Relaxed structures: NbWTi4Si2C8

In NbWTi4Si2C8, every W atom was replaced by V, Cr, Mo or Ta. Each began in the structure of NbWTi4Si2C8, and the atoms and the lattice relaxed within its symmetry.

NbVTi4Si2C8 (Pm), relaxed in PBEsol:
{"group": "Pm", "cell": {"a": 5.827, "b": 3.249, "c": 10.19, "beta": 90.82}, "sites": [["C", "1a", 0.0244, 0, 0.4958], ["C", "1a", 0.3112, 0, 0.7454], ["C", "1a", 0.6921, 0, 0.2623], ["C", "1a", 0.9984, 0, 0.992], ["C", "1b", 0.1551, 0.5, 0.2553], ["C", "1b", 0.4835, 0.5, 0.5125], ["C", "1b", 0.4975, 0.5, 0.0124], ["C", "1b", 0.8323, 0.5, 0.7557], ["Nb", "1b", 0.8346, 0.5, 0.5596], ["Si", "1a", 0.0089, 0, 0.3062], ["Si", "1a", 0.3302, 0, 0.5624], ["Ti", "1a", 0.6757, 0, 0.0607], ["Ti", "1b", 0.166, 0.5, 0.0562], ["Ti", "1b", 0.4892, 0.5, 0.8093], ["Ti", "1b", 0.5011, 0.5, 0.3018], ["V", "1a", 0.9996, 0, 0.8085]]}

NbVTi4Si2C8 (Pm), relaxed in HSE06:
{"group": "Pm", "cell": {"a": 5.762, "b": 3.242, "c": 10.395, "beta": 90.79}, "sites": [["C", "1a", 0.0254, 0, 0.4923], ["C", "1a", 0.3098, 0, 0.7412], ["C", "1a", 0.6903, 0, 0.2596], ["C", "1a", 0.9986, 0, 0.9919], ["C", "1b", 0.1558, 0.5, 0.2543], ["C", "1b", 0.4896, 0.5, 0.51], ["C", "1b", 0.4967, 0.5, 0.0107], ["C", "1b", 0.8296, 0.5, 0.7561], ["Nb", "1b", 0.8395, 0.5, 0.5647], ["Si", "1a", 0.0087, 0, 0.3074], ["Si", "1a", 0.3326, 0, 0.5618], ["Ti", "1a", 0.6736, 0, 0.0614], ["Ti", "1b", 0.1652, 0.5, 0.0575], ["Ti", "1b", 0.4832, 0.5, 0.8104], ["Ti", "1b", 0.5019, 0.5, 0.3042], ["V", "1a", 0.9993, 0, 0.8126]]}

NbCrTi4Si2C8 (Pm), spin-polarized, relaxed in PBEsol:
{"group": "Pm", "cell": {"a": 5.751, "b": 3.249, "c": 10.267, "beta": 91.57}, "sites": [["C", "1a", 0.0296, 0, 0.4922], ["C", "1a", 0.2995, 0, 0.7424], ["C", "1a", 0.6884, 0, 0.2598], ["C", "1a", 0.992, 0, 0.9913], ["C", "1b", 0.1583, 0.5, 0.2545], ["C", "1b", 0.4924, 0.5, 0.0042], ["C", "1b", 0.4976, 0.5, 0.5171], ["C", "1b", 0.8375, 0.5, 0.7634], ["Cr", "1a", 0.9908, 0, 0.8093], ["Nb", "1b", 0.8505, 0.5, 0.5668], ["Si", "1a", 0.0099, 0, 0.3053], ["Si", "1a", 0.3367, 0, 0.5625], ["Ti", "1a", 0.6679, 0, 0.0593], ["Ti", "1b", 0.161, 0.5, 0.0559], ["Ti", "1b", 0.4833, 0.5, 0.8044], ["Ti", "1b", 0.5046, 0.5, 0.3076]]}

NbCrTi4Si2C8 (Pm), spin-polarized, relaxed in HSE06:
{"group": "Pm", "cell": {"a": 5.76, "b": 3.25, "c": 10.443, "beta": 90.69}, "sites": [["C", "1a", 0.0246, 0, 0.4935], ["C", "1a", 0.3161, 0, 0.7406], ["C", "1a", 0.6893, 0, 0.2599], ["C", "1a", 0.9972, 0, 0.9974], ["C", "1b", 0.1569, 0.5, 0.2563], ["C", "1b", 0.4886, 0.5, 0.5089], ["C", "1b", 0.497, 0.5, 0.0063], ["C", "1b", 0.8266, 0.5, 0.7513], ["Cr", "1a", 0.9994, 0, 0.8095], ["Nb", "1b", 0.8386, 0.5, 0.564], ["Si", "1a", 0.0085, 0, 0.3086], ["Si", "1a", 0.3333, 0, 0.5628], ["Ti", "1a", 0.6721, 0, 0.0617], ["Ti", "1b", 0.1626, 0.5, 0.0596], ["Ti", "1b", 0.4867, 0.5, 0.8085], ["Ti", "1b", 0.5024, 0.5, 0.3071]]}

NbMoTi4Si2C8 (Pm), relaxed in PBEsol:
{"group": "Pm", "cell": {"a": 5.808, "b": 3.247, "c": 10.411, "beta": 91.44}, "sites": [["C", "1a", 0.0272, 0, 0.4921], ["C", "1a", 0.3141, 0, 0.737], ["C", "1a", 0.6914, 0, 0.2621], ["C", "1a", 0.9927, 0, 0.9974], ["C", "1b", 0.1555, 0.5, 0.2552], ["C", "1b", 0.4906, 0.5, 0.5068], ["C", "1b", 0.4959, 0.5, 0.0137], ["C", "1b", 0.8214, 0.5, 0.755], ["Mo", "1a", 0.0008, 0, 0.8108], ["Nb", "1b", 0.8393, 0.5, 0.5604], ["Si", "1a", 0.0098, 0, 0.306], ["Si", "1a", 0.3372, 0, 0.5573], ["Ti", "1a", 0.6721, 0, 0.0649], ["Ti", "1b", 0.1659, 0.5, 0.0596], ["Ti", "1b", 0.4834, 0.5, 0.8157], ["Ti", "1b", 0.5028, 0.5, 0.3019]]}

NbMoTi4Si2C8 (Pm), relaxed in HSE06:
{"group": "Pm", "cell": {"a": 5.749, "b": 3.247, "c": 10.564, "beta": 91.63}, "sites": [["C", "1a", 0.0311, 0, 0.4893], ["C", "1a", 0.3055, 0, 0.7338], ["C", "1a", 0.6895, 0, 0.2606], ["C", "1a", 0.9903, 0, 0.9989], ["C", "1b", 0.1571, 0.5, 0.2543], ["C", "1b", 0.4948, 0.5, 0.0106], ["C", "1b", 0.4998, 0.5, 0.5073], ["C", "1b", 0.8193, 0.5, 0.7553], ["Mo", "1a", 0.9959, 0, 0.8139], ["Nb", "1b", 0.8486, 0.5, 0.5639], ["Si", "1a", 0.0105, 0, 0.3063], ["Si", "1a", 0.3414, 0, 0.5576], ["Ti", "1a", 0.6685, 0, 0.065], ["Ti", "1b", 0.1643, 0.5, 0.0594], ["Ti", "1b", 0.4785, 0.5, 0.8148], ["Ti", "1b", 0.5047, 0.5, 0.3051]]}
